Relaxed structures: Ti3Ga

A uniaxial stress strained Ti3Ga along [11-20]. Positive strain is tensile. The atoms and the rest of the lattice relaxed, so that the only stress is the imposed one.

Ti3Ga (P63/mmc), relaxed in AM05 (VASP):
{"group": "P6_3/mmc", "cell": {"a": 5.625, "c": 4.589}, "sites": [["Ga", "2c", "1/3", "2/3", 0.25], ["Ti", "6h", 0.1706, 0.3411, 0.75]]}

Ti3Ga (P63/mmc), relaxed in r2SCAN+rVV10 (our DFT code):
{"group": "P6_3/mmc", "cell": {"a": 5.668, "c": 4.605}, "sites": [["Ga", "2c", "1/3", "2/3", 0.25], ["Ti", "6h", 0.171, 0.3419, 0.75]]}

Ti3Ga (P63/mmc), relaxed in rev-vdW-DF2 (CP2K):
{"group": "P6_3/mmc", "cell": {"a": 5.661, "c": 4.634}, "sites": [["Ga", "2c", "1/3", "2/3", 0.25], ["Ti", "6h", 0.1702, 0.3403, 0.75]]}

Ti3Ga (P63/mmc), -1.5% uniaxial strain along [11-20], relaxed in r2SCAN (our DFT code):
{"group": "Cmcm", "cell": {"a": 5.6, "b": 9.918, "c": 4.627}, "sites": [["Ga", "4c", 0, 0.3337, 0.25], ["Ti", "4c", 0, 0.1747, 0.75], ["Ti", "8g", 0.2458, 0.4161, 0.75]]}

Ti3Ga (P63/mmc), -1.5% uniaxial strain along [11-20], relaxed in PBEsol (our DFT code):
{"group": "Cmcm", "cell": {"a": 5.539, "b": 9.814, "c": 4.6}, "sites": [["Ga", "4c", 0, 0.3337, 0.25], ["Ti", "4c", 0, 0.1745, 0.75], ["Ti", "8g", 0.2466, 0.4164, 0.75]]}

Ti3Ga (P63/mmc), -1.5% uniaxial strain along [11-20], relaxed in AM05 (VASP):
{"group": "Cmcm", "cell": {"a": 5.541, "b": 9.817, "c": 4.599}, "sites": [["Ga", "4c", 0, 0.3337, 0.25], ["Ti", "4c", 0, 0.1746, 0.75], ["Ti", "8g", 0.2467, 0.4164, 0.75]]}

Ti3Ga (P63/mmc), -1.5% uniaxial strain along [11-20], relaxed in r2SCAN+rVV10 (our DFT code):
{"group": "Cmcm", "cell": {"a": 5.583, "b": 9.89, "c": 4.615}, "sites": [["Ga", "4c", 0, 0.3337, 0.25], ["Ti", "4c", 0, 0.1747, 0.75], ["Ti", "8g", 0.2458, 0.4161, 0.75]]}

Ti3Ga (P63/mmc), -1.5% uniaxial strain along [11-20], relaxed in rev-vdW-DF2 (CP2K):
{"group": "Cmcm", "cell": {"a": 5.576, "b": 9.883, "c": 4.644}, "sites": [["Ga", "4c", 0, 0.3341, 0.25], ["Ti", "4c", 0, 0.1744, 0.75], ["Ti", "8g", 0.2475, 0.4165, 0.75]]}

Ti3Ga (P63/mmc), -0.75% uniaxial strain along [11-20], relaxed in r2SCAN (our DFT code):
{"group": "Cmcm", "cell": {"a": 5.642, "b": 9.885, "c": 4.622}, "sites": [["Ga", "4c", 0, 0.3336, 0.25], ["Ti", "4c", 0, 0.1731, 0.75], ["Ti", "8g", 0.2448, 0.4154, 0.75]]}

Ti3Ga (P63/mmc), -0.75% uniaxial strain along [11-20], relaxed in PBEsol (our DFT code):
{"group": "Cmcm", "cell": {"a": 5.581, "b": 9.781, "c": 4.595}, "sites": [["Ga", "4c", 0, 0.3336, 0.25], ["Ti", "4c", 0, 0.1729, 0.75], ["Ti", "8g", 0.2456, 0.4156, 0.75]]}

Ti3Ga (P63/mmc), -0.75% uniaxial strain along [11-20], relaxed in AM05 (VASP):
{"group": "Cmcm", "cell": {"a": 5.583, "b": 9.784, "c": 4.594}, "sites": [["Ga", "4c", 0, 0.3336, 0.25], ["Ti", "4c", 0, 0.1729, 0.75], ["Ti", "8g", 0.2456, 0.4157, 0.75]]}

Ti3Ga (P63/mmc), -0.75% uniaxial strain along [11-20], relaxed in r2SCAN+rVV10 (our DFT code):
{"group": "Cmcm", "cell": {"a": 5.626, "b": 9.855, "c": 4.61}, "sites": [["Ga", "4c", 0, 0.3335, 0.25], ["Ti", "4c", 0, 0.1729, 0.75], ["Ti", "8g", 0.2447, 0.4153, 0.75]]}

Ti3Ga (P63/mmc), -0.75% uniaxial strain along [11-20], relaxed in rev-vdW-DF2 (CP2K):
{"group": "Cmcm", "cell": {"a": 5.619, "b": 9.85, "c": 4.638}, "sites": [["Ga", "4c", 0, 0.3339, 0.25], ["Ti", "4c", 0, 0.1728, 0.75], ["Ti", "8g", 0.2465, 0.4158, 0.75]]}

Ti3Ga (P63/mmc), +0.75% uniaxial strain along [11-20], relaxed in r2SCAN (our DFT code):
{"group": "Cmcm", "cell": {"a": 5.727, "b": 9.805, "c": 4.613}, "sites": [["Ga", "4c", 0, 0.333, 0.75], ["Ti", "4c", 0, 0.1688, 0.25], ["Ti", "8g", 0.2421, 0.4137, 0.25]]}

Ti3Ga (P63/mmc), +0.75% uniaxial strain along [11-20], relaxed in PBEsol (our DFT code):
{"group": "Cmcm", "cell": {"a": 5.666, "b": 9.697, "c": 4.587}, "sites": [["Ga", "4c", 0, 0.3329, 0.75], ["Ti", "4c", 0, 0.1681, 0.25], ["Ti", "8g", 0.2426, 0.4139, 0.25]]}

Ti3Ga (P63/mmc), +0.75% uniaxial strain along [11-20], relaxed in AM05 (VASP):
{"group": "Cmcm", "cell": {"a": 5.667, "b": 9.699, "c": 4.586}, "sites": [["Ga", "4c", 0, 0.3329, 0.75], ["Ti", "4c", 0, 0.168, 0.25], ["Ti", "8g", 0.2425, 0.4139, 0.25]]}

Ti3Ga (P63/mmc), +0.75% uniaxial strain along [11-20], relaxed in r2SCAN+rVV10 (our DFT code):
{"group": "Cmcm", "cell": {"a": 5.711, "b": 9.781, "c": 4.6}, "sites": [["Ga", "4c", 0, 0.3331, 0.75], ["Ti", "4c", 0, 0.169, 0.25], ["Ti", "8g", 0.2423, 0.4138, 0.25]]}

Ti3Ga (P63/mmc), +0.75% uniaxial strain along [11-20], relaxed in rev-vdW-DF2 (CP2K):
{"group": "Cmcm", "cell": {"a": 5.704, "b": 9.761, "c": 4.63}, "sites": [["Ga", "4c", 0, 0.3325, 0.75], ["Ti", "4c", 0, 0.1676, 0.25], ["Ti", "8g", 0.2429, 0.4142, 0.25]]}

Ti3Ga (P63/mmc), +1.5% uniaxial strain along [11-20], relaxed in r2SCAN (our DFT code):
{"group": "Cmcm", "cell": {"a": 5.77, "b": 9.773, "c": 4.607}, "sites": [["Ga", "4c", 0, 0.3328, 0.75], ["Ti", "4c", 0, 0.1671, 0.25], ["Ti", "8g", 0.2411, 0.4131, 0.25]]}

Ti3Ga (P63/mmc), +1.5% uniaxial strain along [11-20], relaxed in PBEsol (our DFT code):
{"group": "Cmcm", "cell": {"a": 5.708, "b": 9.665, "c": 4.581}, "sites": [["Ga", "4c", 0, 0.3327, 0.75], ["Ti", "4c", 0, 0.1664, 0.25], ["Ti", "8g", 0.2416, 0.4133, 0.25]]}

Ti3Ga (P63/mmc), +1.5% uniaxial strain along [11-20], relaxed in AM05 (VASP):
{"group": "Cmcm", "cell": {"a": 5.71, "b": 9.668, "c": 4.58}, "sites": [["Ga", "4c", 0, 0.3327, 0.75], ["Ti", "4c", 0, 0.1664, 0.25], ["Ti", "8g", 0.2416, 0.4133, 0.25]]}

Ti3Ga (P63/mmc), +1.5% uniaxial strain along [11-20], relaxed in r2SCAN+rVV10 (our DFT code):
{"group": "Cmcm", "cell": {"a": 5.753, "b": 9.748, "c": 4.595}, "sites": [["Ga", "4c", 0, 0.3329, 0.75], ["Ti", "4c", 0, 0.1673, 0.25], ["Ti", "8g", 0.2413, 0.4132, 0.25]]}

Ti3Ga (P63/mmc), +1.5% uniaxial strain along [11-20], relaxed in rev-vdW-DF2 (CP2K):
{"group": "Cmcm", "cell": {"a": 5.746, "b": 9.73, "c": 4.624}, "sites": [["Ga", "4c", 0, 0.3321, 0.75], ["Ti", "4c", 0, 0.1661, 0.25], ["Ti", "8g", 0.2419, 0.4137, 0.25]]}

Ti3Ga (P63/mmc), +1.5% uniaxial strain along [11-20], other dimensions held, relaxed in r2SCAN (our DFT code):
{"group": "Cmcm", "cell": {"a": 5.77, "b": 9.846, "c": 4.617}, "sites": [["Ga", "4c", 0, 0.3329, 0.75], ["Ti", "4c", 0, 0.1683, 0.25], ["Ti", "8g", 0.2418, 0.4135, 0.25]]}

Ti3Ga (P63/mmc), +1.5% uniaxial strain along [11-20], other dimensions held, relaxed in PBEsol (our DFT code):
{"group": "Cmcm", "cell": {"a": 5.708, "b": 9.74, "c": 4.591}, "sites": [["Ga", "4c", 0, 0.3328, 0.75], ["Ti", "4c", 0, 0.1676, 0.25], ["Ti", "8g", 0.2423, 0.4138, 0.25]]}

Ti3Ga (P63/mmc), +1.5% uniaxial strain along [11-20], other dimensions held, relaxed in AM05 (VASP):
{"group": "Cmcm", "cell": {"a": 5.71, "b": 9.743, "c": 4.589}, "sites": [["Ga", "4c", 0, 0.3328, 0.75], ["Ti", "4c", 0, 0.1676, 0.25], ["Ti", "8g", 0.2423, 0.4137, 0.25]]}

Ti3Ga (P63/mmc), +1.5% uniaxial strain along [11-20], other dimensions held, relaxed in r2SCAN+rVV10 (our DFT code):
{"group": "Cmcm", "cell": {"a": 5.753, "b": 9.818, "c": 4.605}, "sites": [["Ga", "4c", 0, 0.333, 0.75], ["Ti", "4c", 0, 0.1685, 0.25], ["Ti", "8g", 0.242, 0.4136, 0.25]]}

Ti3Ga (P63/mmc), +1.5% uniaxial strain along [11-20], other dimensions held, relaxed in rev-vdW-DF2 (CP2K):
{"group": "Cmcm", "cell": {"a": 5.746, "b": 9.805, "c": 4.634}, "sites": [["Ga", "4c", 0, 0.3323, 0.75], ["Ti", "4c", 0, 0.1672, 0.25], ["Ti", "8g", 0.2426, 0.4141, 0.25]]}
